Crystal record: Zr4Mn (I4/m)

The starting structure is a calculated one from the Alexandria database (agm003193720).

How was it computed?
The geometry is from r2SCAN (VASP, 500 eV cutoff) under symmetry constraints. Values from PBEsol (VASP), the machine-learned potential MACE-MPA-0 and BEEF-vdW (VASP) follow a separate relaxation.

Computing times, on virtual CPUs of a shared Intel Xeon server
Method | k-points | One run
r2SCAN (VASP) | 12×12×12 | not given
r2SCAN (GPAW) | 12×12×12 | 20 min on 8 CPUs
PBEsol (VASP) | 12×12×12 | not given
BEEF-vdW (VASP) | 12×12×12 | not given
MACE-MPA-0 | n/a | under 1 s on 1 CPU
One run is the wall time to compute the 5-atom cell from scratch, at fixed geometry with those k-points, plus any analysis of its bands, orbitals and charges, which differs between methods.

The properties listed below are for a state with no moment on Mn. The formation energy's elemental references include antiferromagnetic fcc Mn. BEEF-vdW is a GGA with nonlocal correlation for dispersion forces, fitted with surface chemistry in mind. The density of states is a broadened average over interpolated bands, and can be 20% or more from the value at the Fermi level itself.

Where are the atoms?
The crystal is tetragonal (I4/m). Its primitive cell in fractional coordinates:
a, b, c = 5.824, 5.824, 5.824 Å; α, β, γ = 94.54°, 94.54°, 147.33°
Mn 0 0 0
Zr 0.2328 0.4166 0.6494
Zr 0.7672 0.5834 0.3506
Zr 0.5834 0.2328 0.8162
Zr 0.4166 0.7672 0.1838

What does the calculation predict?
Property | Method and value
Formation energy (eV/atom) | r2SCAN gives 0.050, PBEsol gives −0.037, MACE-MPA-0 gives −0.020, BEEF-vdW gives −0.037
Volume per atom (Å³) | r2SCAN gives 20.47, PBEsol gives 19.54, MACE-MPA-0 gives 20.46, BEEF-vdW gives 20.48
Bulk modulus (GPa) | MACE-MPA-0 gives 94
Density of states within 0.4 eV of E_F (states/eV per atom) | r2SCAN gives 1.02, PBEsol gives 1.14, BEEF-vdW gives 1.18

It has no band gap in r2SCAN, and the states at the Fermi level are mainly Zr d.

What is known of its stability?
At 0 K, MACE-MPA-0 finds no imaginary vibration in a supercell of 40 atoms. In r2SCAN it is unstable against its elements.